Computed properties of Hg7Se5Te2 (R-3m)

Hg7Se5Te2 was modelled from Pb7Se5Te2 (R-3m; itself made from PbSe by substitution) by replacing Pb by Hg.

We optimised the atoms and lattice with plane-wave r2SCAN in our DFT code, keeping the symmetry. For comparison we relaxed it with PBEsol (our DFT code) and the machine-learned potential PET-MAD-S 1.6.

Computing times, on virtual CPUs of a shared AMD EPYC server
Method | k-points | One run
r2SCAN (our DFT code) | 8×8×8 | 2.5 min on 2 CPUs
PBEsol (our DFT code) | 8×8×8 | 2.3 min on 2 CPUs
TASK (VASP) | 8×8×8 | not given
r2SCAN+rVV10 (our DFT code) | 8×8×8 | 51 s on 4 CPUs
HSE06 (our DFT code) | 4×4×4 | 61 s on 8 CPUs
PET-MAD-S 1.6 | n/a | under 1 s on 1 CPU
One run is the wall time to compute the 14-atom cell from scratch, at fixed geometry with those k-points, plus any analysis of its bands, orbitals and charges, which differs between methods.

A machine-learned potential finds that this structure, once disturbed, distorts and gains at least 117 meV per atom. The density of states is a broadened average over interpolated bands, and can be 20% or more from the value at the Fermi level itself.

Property | r2SCAN | PBEsol | PET-MAD-S 1.6
Formation energy (eV/atom) | −0.096 | −0.099 | −0.090
Volume per atom (Å³) | 24.93 | 24.00 | 25.15
Density of states within 0.4 eV of E_F (states/eV per atom) | 0.40 | 0.41 | n/a
Highest phonon at Γ (cm⁻¹) | 135 | n/a | 137

It has no band gap in r2SCAN, and the states at the Fermi level are mainly Se p and Te p. With 10×10×10 k-points in place of 8×8×8, r2SCAN gives a density of states within 0.4 eV of E_F of 0.45 states/eV per atom.

At 0 K, r2SCAN finds it unstable, with imaginary vibration at the zone centre (down to 76i cm⁻¹).

The crystal is trigonal (R-3m). Its primitive cell in POSCAR format:
Hg7Se5Te2
1.0
4.1231 0 0
-2.0616 -3.5707 0
0 2.3805 -23.7106
Se Te Hg
5 2 7
Direct
0.7871 0.5742 0.3614
0.5 0 0.5
0.2129 0.4258 0.6386
0.9257 0.8514 0.7771
0.0743 0.1486 0.2229
0.6411 0.2822 0.9233
0.3589 0.7178 0.0767
0.4318 0.8635 0.2953
0.1439 0.2879 0.4318
0.8561 0.7121 0.5682
0.5682 0.1365 0.7047
0.2809 0.5618 0.8427
0 0 0
0.7191 0.4382 0.1573